Relaxed structures: SnSi4Ge5

One point defect at a time was put into SnSi4Ge5: Si vacancy (site 1 of 2); Si vacancy (site 2 of 2); Ge vacancy (next to 4 Si). The perfect cell has 30 atoms. Its lattice was held, and the atoms relaxed.

SnSi4Ge5 (Cm), relaxed in PBEsol (GPAW):
{"group": "Cm", "cell": {"a": 6.93, "b": 20.014, "c": 4.001, "beta": 125.26}, "sites": [["Ge", "2a", 0.2127, 0, 0.2127], ["Ge", "4b", 0.2583, 0.1996, 0.2584], ["Ge", "4b", 0.2599, 0.3915, 0.2599], ["Si", "4b", 0.0014, 0.2963, 0.0014], ["Si", "4b", 0.4992, 0.3964, 0.9992], ["Sn", "2a", 0.4998, 0, 0.9997]]}

A neutral Si vacancy (site 1 of 2) in SnSi4Ge5 (Cm), 30-atom cell, relaxed in PBEsol (GPAW):
29
Lattice="-4.0009 0 -5.659 -8.0018 0 5.659 -2.0004 10.0072 -2.8295" pbc="T T T"
Si -3.971 2.149 -5.61
Si -3.979 5.999 -5.574
Ge -3.853 0.069 -4.391
Ge -7.995 4.048 -4.182
Ge -3.968 7.97 -4.172
Ge -3.99 4.055 -4.109
Ge -8.053 7.915 -4.104
Sn -5.994 0.056 -2.784
Si -9.991 4.121 -2.782
Si -6.022 4.126 -2.768
Si -6.013 8.035 -2.832
Si -1.983 7.998 -2.793
Si -1.98 4.138 -2.742
Ge -10.048 8.324 -2.622
Ge -10.016 6.107 -1.366
Ge -9.969 2.184 -1.301
Ge -6.043 2.212 -1.275
Ge -1.954 2.169 -1.343
Ge -6.003 6.091 -1.348
Ge -1.985 6.087 -1.29
Si -3.998 2.102 0.002
Si -8.013 6.01 0.034
Si -4.02 6.016 0.055
Si -7.998 1.953 0.167
Ge -4.144 0.065 1.285
Ge -8.006 4.025 1.483
Ge -8.017 7.97 1.473
Sn -9.55 0.067 2.69
Sn -6.483 0.1 2.686

A neutral Si vacancy (site 2 of 2) in SnSi4Ge5 (Cm), 30-atom cell, relaxed in PBEsol (GPAW):
29
Lattice="-4.0009 0 -5.659 -8.0018 0 5.659 -2.0004 10.0072 -2.8295" pbc="T T T"
Ge -5.774 6.114 -6.839
Sn -7.988 9.983 -5.659
Si -3.995 2.25 -5.642
Sn -4.035 9.784 -5.612
Ge -4.009 0.022 -4.542
Ge -4.003 7.233 -4.45
Ge -8.002 4.035 -4.192
Ge -3.965 4.344 -4.186
Ge -8.008 7.798 -4.18
Si -5.94 7.856 -2.932
Si -2.087 7.863 -2.883
Si -5.998 4.11 -2.821
Si -10.015 4.166 -2.774
Si -10.019 7.915 -2.794
Si -1.964 4.186 -2.729
Ge -5.971 9.957 -1.695
Ge -2.007 2.135 -1.396
Ge -10.002 2.202 -1.384
Ge -5.996 2.164 -1.37
Ge -6.023 6.025 -1.358
Ge -10.161 6.061 -1.225
Si -8.018 2.113 0.016
Si -3.997 2.078 0.008
Si -3.966 5.936 -0.039
Si -8.059 5.962 0.002
Sn -7.992 9.996 -0.009
Ge -8.029 0.008 1.196
Ge -8 4.045 1.488
Ge -8.017 7.842 1.499

A neutral Ge vacancy (next to 4 Si) in SnSi4Ge5 (Cm), 30-atom cell, relaxed in PBEsol (GPAW):
29
Lattice="-4.0009 0 -5.659 -8.0018 0 5.659 -2.0004 10.0072 -2.8295" pbc="T T T"
Ge -6.092 9.779 -7.23
Si -4.055 1.793 -5.688
Sn -8.279 9.797 -5.702
Ge -8.001 3.789 -4.343
Ge -3.973 3.788 -4.275
Ge -8.057 7.612 -4.253
Ge -3.985 7.691 -4.244
Si -6.021 3.897 -2.946
Si -6.054 7.804 -2.917
Ge -9.978 3.75 -2.825
Si -9.96 7.764 -2.773
Sn -9.976 1.254 -1.558
Ge -6.492 9.815 -1.591
Ge -6.026 2.005 -1.468
Ge -6.043 5.85 -1.475
Ge -9.353 9.819 -1.458
Ge -2.013 1.895 -1.41
Si -9.983 5.805 -1.379
Ge -1.969 5.817 -1.441
Si -4.064 1.811 -0.089
Si -4.022 5.748 -0.113
Sn -11.806 9.802 -0.148
Si -7.896 1.801 0.02
Si -11.968 5.746 -0.046
Si -8.013 5.943 0.001
Ge -8.022 3.857 1.383
Ge -7.957 8.058 1.423
Si -10.003 3.85 2.801
Si -9.985 7.773 2.77
